Relaxed structures: Ca2FeMoBi4

Hydrostatic pressure was applied to Ca2FeMoBi4. The atoms and the lattice relaxed at each pressure.

Ca2FeMoBi4 (P-4m2), at 1.5 GPa, spin-polarized, relaxed in PBE (VASP):
{"group": "P-4m2", "cell": {"a": 4.394, "c": 10.685}, "sites": [["Bi", "1c", 0.5, 0.5, 0.5], ["Bi", "1d", 0, 0, 0.5], ["Bi", "2g", 0, 0.5, 0.1627], ["Ca", "2g", 0, 0.5, 0.7444], ["Fe", "1b", 0.5, 0.5, 0], ["Mo", "1a", 0, 0, 0]]}

Ca2FeMoBi4 (P-4m2), at 3 GPa, spin-polarized, relaxed in PBE (VASP):
{"group": "P-4m2", "cell": {"a": 4.368, "c": 10.53}, "sites": [["Bi", "1c", 0.5, 0.5, 0.5], ["Bi", "1d", 0, 0, 0.5], ["Bi", "2g", 0, 0.5, 0.1654], ["Ca", "2g", 0, 0.5, 0.7448], ["Fe", "1b", 0.5, 0.5, 0], ["Mo", "1a", 0, 0, 0]]}

Ca2FeMoBi4 (P-4m2), at 4.5 GPa, spin-polarized, relaxed in PBE (VASP):
{"group": "P-4m2", "cell": {"a": 4.345, "c": 10.389}, "sites": [["Bi", "1c", 0.5, 0.5, 0.5], ["Bi", "1d", 0, 0, 0.5], ["Bi", "2g", 0, 0.5, 0.1677], ["Ca", "2g", 0, 0.5, 0.7452], ["Fe", "1b", 0.5, 0.5, 0], ["Mo", "1a", 0, 0, 0]]}

Ca2FeMoBi4 (P-4m2), at 6 GPa, spin-polarized, relaxed in PBE (VASP):
{"group": "P-4m2", "cell": {"a": 4.324, "c": 10.264}, "sites": [["Bi", "1c", 0.5, 0.5, 0.5], ["Bi", "1d", 0, 0, 0.5], ["Bi", "2g", 0, 0.5, 0.1699], ["Ca", "2g", 0, 0.5, 0.7456], ["Fe", "1b", 0.5, 0.5, 0], ["Mo", "1a", 0, 0, 0]]}
